Relaxed structures: GaAlSb2

One point defect at a time was put into GaAlSb2: Ga-on-Al antisite (site 2 of 2); Ga interstitial. The perfect cell has 24 atoms. Its lattice was held, and the atoms relaxed.

GaAlSb2 (started in C222), relaxed in SOGGA11 (VASP):
{"group": "P2", "cell": {"a": 6.155, "b": 6.163, "c": 9.735, "beta": 108.43}, "sites": [["Al", "1c", 0.5, 0.9998, 0], ["Al", "2e", 0.3319, 0.4998, 0.6653], ["Ga", "1a", 0, 0.5004, 0], ["Ga", "2e", 0.167, 0.0001, 0.3317], ["Sb", "1b", 0, 0.2462, 0.5], ["Sb", "1d", 0.5, 0.7521, 0.5], ["Sb", "2e", 0.1659, 0.7491, 0.8332], ["Sb", "2e", 0.3333, 0.2517, 0.1664]]}

A neutral Ga-on-Al antisite (site 2 of 2) in GaAlSb2 (C222), 24-atom cell, relaxed in r2SCAN (our DFT code):
24
Lattice="6.1524 0 6.1568 -6.1524 0 6.1568 3.0762 -9.239 0" pbc="T T T"
Sb 1.548 -7.7 1.545
Sb 1.531 -1.545 1.541
Al 0 -6.154 3.078
Al 3.078 -3.087 3.081
Ga 0.005 0 3.078
Sb -1.547 -7.7 4.613
Sb 4.611 -7.693 4.608
Sb 1.537 -4.619 4.634
Sb -1.529 -1.539 4.618
Sb 4.624 -1.54 4.613
Al -0.002 -9.237 6.159
Al 6.155 -9.236 6.154
Ga -3.076 -6.166 6.157
Ga 3.076 -6.163 6.157
Ga 0 -3.078 6.162
Ga 6.152 -3.08 6.152
Sb 1.541 -7.692 7.705
Sb -1.534 -4.626 7.686
Sb 4.614 -4.618 7.681
Sb 1.527 -1.534 7.698
Ga 3.071 -9.234 9.235
Ga 0 -6.154 9.235
Al 3.074 -3.081 9.233
Sb 1.535 -4.625 10.783

A neutral Ga-on-Al antisite (site 2 of 2) in GaAlSb2 (C222), 24-atom cell, relaxed in PBEsol (our DFT code):
24
Lattice="6.1348 0 6.1355 -6.1348 0 6.1355 3.0674 -9.202 0" pbc="T T T"
Sb 1.546 -7.669 1.541
Sb 1.525 -1.54 1.536
Al 0 -6.128 3.068
Al 3.069 -3.076 3.07
Ga 0.006 -0.001 3.068
Sb -1.545 -7.669 4.596
Sb 4.598 -7.661 4.59
Sb 1.533 -4.601 4.622
Sb -1.522 -1.533 4.601
Sb 4.612 -1.534 4.596
Al -0.002 -9.2 6.138
Al 6.137 -9.199 6.133
Ga -3.067 -6.142 6.135
Ga 3.067 -6.14 6.135
Ga 0 -3.066 6.141
Ga 6.135 -3.067 6.13
Sb 1.537 -7.66 7.68
Sb -1.529 -4.609 7.658
Sb 4.6 -4.6 7.65
Sb 1.52 -1.528 7.672
Ga 3.062 -9.197 9.203
Ga 0 -6.128 9.203
Al 3.065 -3.069 9.201
Sb 1.53 -4.608 10.748

A neutral Ga-on-Al antisite (site 2 of 2) in GaAlSb2 (C222), 24-atom cell, relaxed in SOGGA11 (VASP):
24
Lattice="6.1551 0 6.1627 -6.1551 0 6.1627 3.0776 -9.2361 0" pbc="T T T"
Sb 1.535 -1.549 1.537
Sb 1.542 -7.7 1.552
Al 0.005 -6.139 3.081
Al 3.075 -3.084 3.086
Ga 0.008 -0.008 3.078
Sb -1.533 -7.697 4.611
Sb 4.622 -7.699 4.609
Sb 1.545 -4.619 4.645
Sb -1.533 -1.542 4.617
Sb 4.623 -1.537 4.616
Ga -3.07 -6.182 6.167
Ga 3.084 -6.178 6.163
Ga -0.001 -3.073 6.168
Ga 6.155 -3.082 6.151
Al -3.077 -0.002 6.163
Al 3.079 -0.002 6.165
Sb 1.526 -7.684 7.712
Sb -1.545 -4.617 7.692
Sb 4.613 -4.617 7.687
Sb 1.522 -1.528 7.712
Ga 3.065 -9.217 9.246
Ga -0.007 -6.133 9.248
Al 3.072 -3.081 9.239
Sb 1.548 -4.628 10.798

A neutral Ga interstitial in GaAlSb2 (C222), 24-atom cell, relaxed in r2SCAN (our DFT code):
25
Lattice="6.1524 0 6.1568 -6.1524 0 6.1568 3.0762 -9.239 0" pbc="T T T"
Sb 1.549 -7.568 1.526
Sb 1.556 -1.341 1.574
Ga 3.041 -9.097 3.079
Al 0.006 -6.058 3.063
Al 3.059 -2.942 3.054
Sb -1.527 -7.586 4.592
Sb 4.608 -7.614 4.615
Sb 1.488 -4.493 4.62
Sb -1.548 -1.407 4.592
Sb 4.622 -1.379 4.615
Ga 4.615 -4.496 4.664
Al 0 -9.116 6.125
Ga -3.055 -6.07 6.138
Ga -0.021 -2.923 6.138
Al 6.153 -9.116 6.184
Ga 3.006 -6.103 6.21
Ga 6.223 -2.89 6.21
Sb -1.538 -4.496 7.642
Sb 1.521 -7.651 7.731
Sb 4.615 -4.496 7.724
Sb 1.528 -1.425 7.683
Ga 3.112 -9.134 9.236
Al 0.018 -6.051 9.211
Al 3.071 -2.934 9.219
Sb 1.589 -4.499 10.777

A neutral Ga interstitial in GaAlSb2 (C222), 24-atom cell, relaxed in PBEsol (our DFT code):
25
Lattice="6.1348 0 6.1355 -6.1348 0 6.1355 3.0674 -9.202 0" pbc="T T T"
Sb 1.546 -7.535 1.518
Sb 1.547 -1.314 1.572
Al 0.009 -6.027 3.049
Al 3.041 -2.921 3.034
Ga 3.026 -9.049 3.077
Sb 4.595 -7.574 4.6
Sb -1.527 -7.546 4.572
Sb 1.495 -4.478 4.61
Ga 4.602 -4.478 4.645
Sb -1.54 -1.41 4.572
Sb 4.609 -1.383 4.6
Al 0 -9.079 6.089
Ga -3.048 -6.041 6.118
Ga -0.019 -2.916 6.118
Al 6.135 -9.079 6.162
Ga 2.995 -6.088 6.199
Ga 6.208 -2.868 6.199
Sb -1.533 -4.478 7.619
Sb 1.521 -7.643 7.707
Sb 4.602 -4.478 7.687
Sb 1.523 -1.422 7.654
Ga 3.11 -9.11 9.212
Al 0.027 -6.035 9.169
Al 3.059 -2.929 9.185
Sb 1.574 -4.479 10.746

A neutral Ga interstitial in GaAlSb2 (C222), 24-atom cell, relaxed in SOGGA11 (VASP):
25
Lattice="6.1551 0 6.1627 -6.1551 0 6.1627 3.0776 -9.2361 0" pbc="T T T"
Sb 1.531 -7.541 1.503
Sb 1.54 -1.215 1.6
Al 0.01 -6.027 3.05
Al 3.011 -2.887 3.005
Ga 2.993 -9.021 3.125
Sb -1.528 -7.552 4.581
Sb 4.611 -7.569 4.64
Sb 1.516 -4.499 4.62
Sb -1.549 -1.438 4.581
Sb 4.622 -1.421 4.64
Ga 4.617 -4.495 4.661
Al 0 -9.113 6.077
Ga -3.06 -6.044 6.139
Ga -0.017 -2.946 6.139
Al 6.156 -9.113 6.176
Ga 2.962 -6.133 6.283
Ga 6.272 -2.857 6.283
Sb -1.538 -4.495 7.667
Sb 4.617 -4.495 7.71
Sb 1.548 -1.449 7.666
Sb 1.539 -7.775 7.763
Al 0.067 -6.103 9.168
Al 3.069 -2.963 9.213
Ga 3.163 -9.205 9.288
Sb 1.563 -4.49 10.783
